Relaxed structures: MgHg2STe2

Films of MgHg2STe2 with (11-20) faces were cut to different thicknesses. Each has the bulk's composition, and bare surfaces. Indices refer to the conventional cell of the ordered crystal (P3m1). The in-plane lattice was held at the bulk's, and all atoms relaxed.

MgHg2STe2 (P3m1), relaxed in r2SCAN (VASP):
{"group": "P3m1", "cell": {"a": 4.486, "c": 10.832}, "sites": [["Hg", "1b", "1/3", "2/3", 0.6717], ["Hg", "1c", "2/3", "1/3", 0.3098], ["Mg", "1a", 0, 0, 0.0214], ["S", "1a", 0, 0, 0.2452], ["Te", "1b", "1/3", "2/3", 0.9311], ["Te", "1c", "2/3", "1/3", 0.5708]]}

The (11-20) surface of MgHg2STe2 (P3m1), 4.5 Å film, relaxed in r2SCAN (VASP):
12
Lattice="10.8339 0 0 0 7.7708 0 0 0 15.2258" pbc="T T F"
Te 4.687 6.522 6.114
Te 0.945 1.509 6.152
S 8.354 4.18 6.6
Hg 3.48 1.034 7.203
Mg 10.57 3.687 7.329
Hg 7.174 6.381 7.261
Mg 10.57 7.573 7.897
Hg 7.174 2.495 7.965
Hg 3.48 4.919 8.022
S 8.354 0.295 8.626
Te 4.687 2.636 9.112
Te 0.945 5.395 9.074

The (11-20) surface of MgHg2STe2 (P3m1), 4.5 Å film, relaxed in PBEsol (VASP):
12
Lattice="10.7627 0 0 0 7.7104 0 0 0 15.2258" pbc="T T F"
Te 0.941 1.486 6.124
Te 4.659 6.481 6.139
S 8.288 4.156 6.583
Hg 3.449 1.037 7.2
Mg 10.499 3.643 7.345
Hg 7.143 6.327 7.269
Mg 10.499 7.499 7.881
Hg 7.143 2.472 7.957
Hg 3.449 4.893 8.026
S 8.288 0.301 8.643
Te 4.659 2.626 9.087
Te 0.941 5.341 9.102

The (11-20) surface of MgHg2STe2 (P3m1), 6.7 Å film, relaxed in r2SCAN (VASP):
18
Lattice="10.8339 0 0 0 7.7708 0 0 0 17.4516" pbc="T T F"
Te 4.635 6.454 6.174
Te 0.69 1.269 6.253
S 8.249 3.989 6.557
Hg 3.36 1.058 6.9
Mg 10.581 3.747 6.9
Hg 7.242 6.246 7.04
S 8.257 0.148 8.726
Mg 10.707 0.175 8.726
Te 4.703 2.706 8.726
Hg 7.553 2.761 8.726
Te 0.988 5.366 8.726
Hg 3.912 5.484 8.726
Hg 7.242 6.246 10.411
Hg 3.36 1.058 10.551
Mg 10.581 3.747 10.551
S 8.249 3.989 10.895
Te 0.69 1.269 11.198
Te 4.635 6.454 11.278

The (11-20) surface of MgHg2STe2 (P3m1), 6.7 Å film, relaxed in PBEsol (VASP):
18
Lattice="10.7627 0 0 0 7.7104 0 0 0 17.4516" pbc="T T F"
Te 0.697 1.248 6.241
Te 4.599 6.404 6.2
S 8.165 3.953 6.564
Hg 3.344 1.054 6.924
Mg 10.503 3.712 6.922
Hg 7.19 6.201 7.067
S 8.197 0.158 8.726
Mg 10.654 0.207 8.726
Te 4.686 2.688 8.726
Hg 7.531 2.731 8.726
Te 0.997 5.34 8.726
Hg 3.876 5.416 8.726
Hg 7.19 6.201 10.385
Hg 3.344 1.054 10.528
Mg 10.503 3.712 10.53
S 8.165 3.953 10.887
Te 0.697 1.248 11.211
Te 4.599 6.404 11.252

The (11-20) surface of MgHg2STe2 (P3m1), 8.9 Å film, relaxed in r2SCAN (VASP):
24
Lattice="10.8339 0 0 0 7.7708 0 0 0 19.6774" pbc="T T F"
Te 0.738 1.332 6.135
Te 4.72 6.509 6.072
S 8.223 4.111 6.568
Hg 3.349 1.008 6.996
Mg 10.507 3.687 7.066
Hg 7.188 6.356 7.312
Hg 7.412 2.449 8.212
Hg 3.697 5.142 8.262
Mg 10.708 0.164 8.5
Te 0.906 5.35 8.841
S 8.298 0.162 8.893
Te 4.674 2.583 8.873
Te 0.906 1.465 10.836
S 8.298 4.048 10.784
Te 4.674 6.468 10.805
Mg 10.708 4.05 11.177
Hg 3.697 1.256 11.415
Hg 7.412 6.335 11.466
Hg 7.188 2.471 12.365
Mg 10.507 7.572 12.611
Hg 3.349 4.893 12.682
S 8.223 0.226 13.109
Te 0.738 5.218 13.542
Te 4.72 2.623 13.606

The (11-20) surface of MgHg2STe2 (P3m1), 8.9 Å film, relaxed in PBEsol (VASP):
24
Lattice="10.7627 0 0 0 7.7104 0 0 0 19.6774" pbc="T T F"
Te 0.73 1.314 6.119
Te 4.686 6.44 6.12
S 8.153 4.054 6.614
Hg 3.317 0.986 6.992
Mg 10.441 3.637 7.142
Hg 7.151 6.278 7.334
Hg 7.383 2.463 8.344
Hg 3.699 5.176 8.374
Mg 10.632 0.165 8.485
Te 4.627 2.577 8.845
S 8.224 0.14 8.931
Te 0.915 5.322 8.888
S 8.224 3.995 10.746
Te 0.915 1.467 10.79
Te 4.627 6.432 10.833
Mg 10.632 4.02 11.192
Hg 3.699 1.321 11.304
Hg 7.383 6.318 11.334
Hg 7.151 2.423 12.343
Mg 10.441 7.493 12.536
Hg 3.317 4.841 12.686
S 8.153 0.199 13.064
Te 4.686 2.585 13.558
Te 0.73 5.169 13.559
